Relaxed structures: Nb2NiAl3

In Nb2NiAl3, every Ni atom was replaced by Ir or Pt. Each began in the structure of Nb2NiAl3, and the atoms and the lattice relaxed within its symmetry.

Nb2NiAl3 (P63/mmc), relaxed in LDA (VASP):
{"group": "P6_3/mmc", "cell": {"a": 5.086, "c": 7.657}, "sites": [["Al", "6h", 0.168, 0.3359, 0.75], ["Nb", "4f", "1/3", "2/3", 0.0709], ["Ni", "2a", 0, 0, 0]]}

Nb2NiAl3 (P63/mmc), relaxed in r2SCAN+rVV10 (VASP):
{"group": "P6_3/mmc", "cell": {"a": 5.122, "c": 7.795}, "sites": [["Al", "6h", 0.1675, 0.3351, 0.75], ["Nb", "4f", "1/3", "2/3", 0.0694], ["Ni", "2a", 0, 0, 0]]}

Nb2NiAl3 (P63/mmc), relaxed in OFR2 (VASP):
{"group": "P6_3/mmc", "cell": {"a": 5.108, "c": 7.75}, "sites": [["Al", "6h", 0.1677, 0.3354, 0.75], ["Nb", "4f", "1/3", "2/3", 0.0701], ["Ni", "2a", 0, 0, 0]]}

Nb2NiAl3 (P63/mmc), relaxed in HSE06 (our DFT code):
{"group": "P6_3/mmc", "cell": {"a": 5.122, "c": 7.766}, "sites": [["Al", "6h", 0.1676, 0.3353, 0.75], ["Nb", "4f", "1/3", "2/3", 0.0704], ["Ni", "2a", 0, 0, 0]]}

Nb2NiAl3 (P63/mmc), relaxed in vdW-DF-cx (SIESTA):
{"group": "P6_3/mmc", "cell": {"a": 5.137, "c": 7.766}, "sites": [["Al", "6h", 0.1682, 0.3364, 0.75], ["Nb", "4f", "1/3", "2/3", 0.0707], ["Ni", "2a", 0, 0, 0]]}

Nb2IrAl3 (P63/mmc), relaxed in LDA (VASP):
{"group": "P6_3/mmc", "cell": {"a": 5.136, "c": 7.887}, "sites": [["Al", "6h", 0.1698, 0.3396, 0.75], ["Ir", "2a", 0, 0, 0], ["Nb", "4f", "1/3", "2/3", 0.0734]]}

Nb2IrAl3 (P63/mmc), relaxed in r2SCAN+rVV10 (VASP):
{"group": "P6_3/mmc", "cell": {"a": 5.176, "c": 7.985}, "sites": [["Al", "6h", 0.1693, 0.3385, 0.75], ["Ir", "2a", 0, 0, 0], ["Nb", "4f", "1/3", "2/3", 0.0725]]}

Nb2IrAl3 (P63/mmc), relaxed in HSE06 (our DFT code):
{"group": "P6_3/mmc", "cell": {"a": 5.166, "c": 7.959}, "sites": [["Al", "6h", 0.1691, 0.3382, 0.75], ["Ir", "2a", 0, 0, 0], ["Nb", "4f", "1/3", "2/3", 0.0741]]}

Nb2PtAl3 (P63/mmc), relaxed in LDA (VASP):
{"group": "P6_3/mmc", "cell": {"a": 5.152, "c": 7.898}, "sites": [["Al", "6h", 0.1715, 0.343, 0.75], ["Nb", "4f", "1/3", "2/3", 0.0735], ["Pt", "2a", 0, 0, 0]]}

Nb2PtAl3 (P63/mmc), relaxed in r2SCAN+rVV10 (VASP):
{"group": "P6_3/mmc", "cell": {"a": 5.196, "c": 7.989}, "sites": [["Al", "6h", 0.1708, 0.3417, 0.75], ["Nb", "4f", "1/3", "2/3", 0.0725], ["Pt", "2a", 0, 0, 0]]}

Nb2PtAl3 (P63/mmc), relaxed in OFR2 (VASP):
{"group": "P6_3/mmc", "cell": {"a": 5.178, "c": 7.957}, "sites": [["Al", "6h", 0.1711, 0.3422, 0.75], ["Nb", "4f", "1/3", "2/3", 0.073], ["Pt", "2a", 0, 0, 0]]}

Nb2PtAl3 (P63/mmc), relaxed in HSE06 (our DFT code):
{"group": "P6_3/mmc", "cell": {"a": 5.189, "c": 7.969}, "sites": [["Al", "6h", 0.1709, 0.3418, 0.75], ["Nb", "4f", "1/3", "2/3", 0.0736], ["Pt", "2a", 0, 0, 0]]}

Nb2PtAl3 (P63/mmc), relaxed in vdW-DF-cx (SIESTA):
{"group": "P6_3/mmc", "cell": {"a": 5.202, "c": 7.984}, "sites": [["Al", "6h", 0.1716, 0.3433, 0.75], ["Nb", "4f", "1/3", "2/3", 0.0736], ["Pt", "2a", 0, 0, 0]]}

Nb2PtAl3 (P63/mmc), held on the lattice of Nb2NiAl3, relaxed in LDA (VASP):
{"group": "P6_3/mmc", "cell": {"a": 5.086, "c": 7.657}, "sites": [["Al", "6h", 0.1726, 0.3453, 0.75], ["Nb", "4f", "1/3", "2/3", 0.073], ["Pt", "2a", 0, 0, 0]]}

Nb2PtAl3 (P63/mmc), held on the lattice of Nb2NiAl3, relaxed in r2SCAN+rVV10 (VASP):
{"group": "P6_3/mmc", "cell": {"a": 5.122, "c": 7.795}, "sites": [["Al", "6h", 0.1717, 0.3434, 0.75], ["Nb", "4f", "1/3", "2/3", 0.072], ["Pt", "2a", 0, 0, 0]]}

Nb2PtAl3 (P63/mmc), held on the lattice of Nb2NiAl3, relaxed in HSE06 (our DFT code):
{"group": "P6_3/mmc", "cell": {"a": 5.122, "c": 7.766}, "sites": [["Al", "6h", 0.1719, 0.3437, 0.75], ["Nb", "4f", "1/3", "2/3", 0.073], ["Pt", "2a", 0, 0, 0]]}
